Relaxed structures: Ti2Nb3CrN6

A uniaxial stress strained Ti2Nb3CrN6 along [11-20]. Positive strain is tensile. The atoms and the rest of the lattice relaxed, so that the only stress is the imposed one.

Ti2Nb3CrN6 (P3m1), -2% uniaxial strain along [11-20], spin-polarized, relaxed in PBEsol (VASP):
{"group": "Cm", "cell": {"a": 5.255, "b": 2.959, "c": 14.941, "beta": 90.52}, "sites": [["Cr", "2a", 0.4974, 0.5, 0.0028], ["N", "2a", 0.0009, 0, 0.7515], ["N", "2a", 0.0024, 0, 0.2357], ["N", "2a", 0.1652, 0.5, 0.929], ["N", "2a", 0.1672, 0.5, 0.4142], ["N", "2a", 0.3318, 0, 0.5927], ["N", "2a", 0.3329, 0, 0.0766], ["Nb", "2a", 0.3337, 0, 0.8397], ["Nb", "2a", 0.3361, 0, 0.3245], ["Nb", "2a", 0.4983, 0.5, 0.5039], ["Ti", "2a", 0.1665, 0.5, 0.6719], ["Ti", "2a", 0.1676, 0.5, 0.1575]]}

Ti2Nb3CrN6 (P3m1), -1% uniaxial strain along [11-20], spin-polarized, relaxed in PBEsol (VASP):
{"group": "Cm", "cell": {"a": 5.242, "b": 2.989, "c": 14.881, "beta": 90.24}, "sites": [["Cr", "2a", 0.4987, 0.5, 0.0025], ["N", "2a", 0.0004, 0, 0.7517], ["N", "2a", 0.0012, 0, 0.236], ["N", "2a", 0.166, 0.5, 0.9289], ["N", "2a", 0.1669, 0.5, 0.4142], ["N", "2a", 0.3326, 0, 0.5925], ["N", "2a", 0.3332, 0, 0.0766], ["Nb", "2a", 0.3335, 0, 0.8398], ["Nb", "2a", 0.3346, 0, 0.3246], ["Nb", "2a", 0.4993, 0.5, 0.5037], ["Ti", "2a", 0.1666, 0.5, 0.6718], ["Ti", "2a", 0.1671, 0.5, 0.1577]]}

Ti2Nb3CrN6 (P3m1), +1% uniaxial strain along [11-20], spin-polarized, relaxed in PBEsol (VASP):
{"group": "Cm", "cell": {"a": 5.219, "b": 3.049, "c": 14.77, "beta": 90.23}, "sites": [["Cr", "2a", 0.4987, 0.5, 0.0021], ["N", "2a", 0.0003, 0, 0.7521], ["N", "2a", 0.0012, 0, 0.2364], ["N", "2a", 0.166, 0.5, 0.5921], ["N", "2a", 0.1665, 0.5, 0.0766], ["N", "2a", 0.3326, 0, 0.9287], ["N", "2a", 0.3336, 0, 0.4142], ["Nb", "2a", 0.1666, 0.5, 0.8399], ["Nb", "2a", 0.1678, 0.5, 0.3248], ["Nb", "2a", 0.4994, 0.5, 0.5034], ["Ti", "2a", 0.3332, 0, 0.6718], ["Ti", "2a", 0.3342, 0, 0.158]]}

Ti2Nb3CrN6 (P3m1), +2% uniaxial strain along [11-20], spin-polarized, relaxed in PBEsol (VASP):
{"group": "Cm", "cell": {"a": 5.209, "b": 3.08, "c": 14.713, "beta": 90.43}, "sites": [["Cr", "2a", 0.4976, 0.5, 0.0017], ["N", "2a", 0.0006, 0, 0.7523], ["N", "2a", 0.0022, 0, 0.2366], ["N", "2a", 0.1653, 0.5, 0.5919], ["N", "2a", 0.1665, 0.5, 0.0766], ["N", "2a", 0.332, 0, 0.9286], ["N", "2a", 0.334, 0, 0.4142], ["Nb", "2a", 0.1667, 0.5, 0.84], ["Nb", "2a", 0.1689, 0.5, 0.3248], ["Nb", "2a", 0.4989, 0.5, 0.5034], ["Ti", "2a", 0.3329, 0, 0.6717], ["Ti", "2a", 0.3345, 0, 0.1582]]}

Ti2Nb3CrN6 (P3m1), +2% uniaxial strain along [11-20], other dimensions held, spin-polarized, relaxed in PBEsol (VASP):
{"group": "Cm", "cell": {"a": 5.229, "b": 3.08, "c": 14.828, "beta": 90.0}, "sites": [["Cr", "2a", 0.4981, 0.5, 0.002], ["N", "2a", 0.0001, 0, 0.752], ["N", "2a", 0.0023, 0, 0.2368], ["N", "2a", 0.1654, 0.5, 0.5918], ["N", "2a", 0.1668, 0.5, 0.0768], ["N", "2a", 0.3319, 0, 0.9282], ["N", "2a", 0.3339, 0, 0.4143], ["Nb", "2a", 0.1657, 0.5, 0.8396], ["Nb", "2a", 0.1684, 0.5, 0.3249], ["Nb", "2a", 0.4993, 0.5, 0.5034], ["Ti", "2a", 0.3329, 0, 0.6717], ["Ti", "2a", 0.3353, 0, 0.1585]]}
